Relaxed structures: CaHfO2F2

In CaHfO2F2, a fraction x of the Ca atoms was replaced by Zn. Every composition used one cell of 12 atoms with 2 of these sites, and the atoms and the lattice relaxed.

ZnHfO2F2 (Cm), relaxed in PBEsol (VASP):
{"group": "Cm", "cell": {"a": 6.149, "b": 3.545, "c": 6.37, "beta": 108.63}, "sites": [["F", "2a", 0.1406, 0, 0.4198], ["F", "2a", 0.3799, 0.5, 0.6385], ["Hf", "2a", 0.259, 0, 0.7765], ["O", "2a", 0.1112, 0.5, 0.8337], ["O", "2a", 0.3724, 0, 0.1181], ["Zn", "2a", 0.2368, 0.5, 0.2134]]}
